Orthorhombic Mg5Cd3Se8 from first principles

Mg5Cd3Se8 was derived from Mg5Cd3S8 (P-4; itself made from Cd3ZnS4 by substitution) by rearranging the Mg and Cd atoms into a pattern of space group P222, then replacing S by Se.

How was it computed?
Structure relaxed by PBEsol in the program VASP. Also run on that structure: the hybrid HSE06@PBE (GPAW). Relaxed separately: the machine-learned potential PET-MAD-S 1.6.

Computing times, on virtual CPUs of a shared server
Method | k-points | One run
PBEsol (VASP) | 4×4×2 | not given
GLLB-SC (GPAW) | 4×4×2 | 5.7 min on 4 CPUs
HSE06@PBE (GPAW) | 2×2×1 | 2.9 min on 4 CPUs
PET-MAD-S 1.6 | n/a | under 1 s on 1 CPU
One run is the wall time to compute the 16-atom cell from scratch, at fixed geometry with those k-points, plus any analysis of its bands, orbitals and charges, which differs between methods.

What does the calculation predict?
Property | Method and value
Band gap (eV) | PBEsol gives 1.66, HSE06@PBE gives 2.65
Formation energy (eV/atom) | PBEsol gives −0.968, PET-MAD-S 1.6 gives −1.206
Volume per atom (Å³) | PBEsol gives 26.90, PET-MAD-S 1.6 gives 27.20
Bulk modulus (GPa) | PET-MAD-S 1.6 gives 48

In PBEsol the gap is direct; the valence edge is mainly Se p; the conduction edge is mainly Se s and Cd s. GLLB-SC in the program GPAW disagrees on the band gap, giving 3.36 eV.

What is known of its stability?
At 0 K, local-orbital WC in the program SIESTA finds no imaginary vibration at the zone centre.

Where are the atoms?
{"space_group": "P222 (No. 16)", "abc_angstrom": [5.973, 6.003, 12.001], "angles": [90, 90, 90], "sites": [["Mg", "1a", 0, 0, 0], ["Mg", "2s", 0, 0.5, 0.2519], ["Mg", "1d", 0, 0, 0.5], ["Mg", "1h", 0.5, 0.5, 0.5], ["Cd", "2r", 0.5, 0, 0.2523], ["Se", "4u", 0.2451, 0.2552, 0.6215], ["Se", "4u", 0.2403, 0.2496, 0.126], ["Cd", "1e", 0.5, 0.5, 0]]}